Relaxed structures: HfCuGa

In HfCuGa, a fraction x of the Hf atoms was replaced by Ti. Every composition used one cell of 9 atoms with 3 of these sites, and the atoms and the lattice relaxed.

Hf2TiCu3Ga3 (Amm2), relaxed in PBEsol:
{"group": "Amm2", "cell": {"a": 3.841, "b": 11.026, "c": 6.42}, "sites": [["Cu", "2a", 0, 0, 0.008], ["Cu", "4e", 0.5, 0.1637, 0.4979], ["Ga", "2b", 0.5, 0, 0.7466], ["Ga", "4e", 0.5, 0.1247, 0.127], ["Hf", "4d", 0, 0.2101, 0.7873], ["Ti", "2a", 0, 0, 0.4208]]}

Hf2TiCu3Ga3 (Amm2), relaxed in r2SCAN+SOC:
{"group": "Amm2", "cell": {"a": 3.88, "b": 11.047, "c": 6.434}, "sites": [["Cu", "2a", 0, 0, 0.0084], ["Cu", "4e", 0.5, 0.1636, 0.4978], ["Ga", "2b", 0.5, 0, 0.7473], ["Ga", "4e", 0.5, 0.1245, 0.1262], ["Hf", "4d", 0, 0.2109, 0.7865], ["Ti", "2a", 0, 0, 0.4232]]}

Hf2TiCu3Ga3 (Amm2), relaxed in HSE06:
{"group": "Amm2", "cell": {"a": 3.92, "b": 11.069, "c": 6.458}, "sites": [["Cu", "2a", 0, 0, 0.0097], ["Cu", "4e", 0.5, 0.1627, 0.4973], ["Ga", "2b", 0.5, 0, 0.748], ["Ga", "4e", 0.5, 0.1245, 0.1255], ["Hf", "4d", 0, 0.2121, 0.7851], ["Ti", "2a", 0, 0, 0.4264]]}

HfTi2Cu3Ga3 (Amm2), relaxed in PBEsol:
{"group": "Amm2", "cell": {"a": 3.783, "b": 11.027, "c": 6.323}, "sites": [["Cu", "2a", 0, 0, 0.9931], ["Cu", "4e", 0.5, 0.1692, 0.5016], ["Ga", "2b", 0.5, 0, 0.7495], ["Ga", "4e", 0.5, 0.1276, 0.125], ["Hf", "2a", 0, 0, 0.4217], ["Ti", "4d", 0, 0.2112, 0.7912]]}

HfTi2Cu3Ga3 (Amm2), relaxed in r2SCAN+SOC:
{"group": "Amm2", "cell": {"a": 3.83, "b": 11.04, "c": 6.332}, "sites": [["Cu", "2a", 0, 0, 0.9927], ["Cu", "4e", 0.5, 0.1694, 0.5018], ["Ga", "2b", 0.5, 0, 0.7505], ["Ga", "4e", 0.5, 0.127, 0.125], ["Hf", "2a", 0, 0, 0.4238], ["Ti", "4d", 0, 0.2125, 0.7897]]}

HfTi2Cu3Ga3 (Amm2), relaxed in HSE06:
{"group": "Amm2", "cell": {"a": 3.869, "b": 11.064, "c": 6.335}, "sites": [["Cu", "2a", 0, 0, 0.9917], ["Cu", "4e", 0.5, 0.17, 0.5021], ["Ga", "2b", 0.5, 0, 0.7508], ["Ga", "4e", 0.5, 0.1267, 0.1252], ["Hf", "2a", 0, 0, 0.4265], ["Ti", "4d", 0, 0.2142, 0.7882]]}

TiCuGa (P-62m), relaxed in PBEsol:
{"group": "P-62m", "cell": {"a": 6.307, "c": 3.705}, "sites": [["Cu", "1a", 0, 0, 0], ["Cu", "2d", "1/3", "2/3", 0.5], ["Ga", "3g", 0, 0.2549, 0.5], ["Ti", "3f", 0, 0.5797, 0]]}

TiCuGa (P-62m), relaxed in r2SCAN+SOC:
{"group": "P-62m", "cell": {"a": 6.303, "c": 3.767}, "sites": [["Cu", "1a", 0, 0, 0], ["Cu", "2d", "1/3", "2/3", 0.5], ["Ga", "3g", 0, 0.2533, 0.5], ["Ti", "3f", 0, 0.5759, 0]]}

TiCuGa (P-62m), relaxed in HSE06:
{"group": "P-62m", "cell": {"a": 6.296, "c": 3.81}, "sites": [["Cu", "1a", 0, 0, 0], ["Cu", "2d", "1/3", "2/3", 0.5], ["Ga", "3g", 0, 0.2527, 0.5], ["Ti", "3f", 0, 0.5716, 0]]}
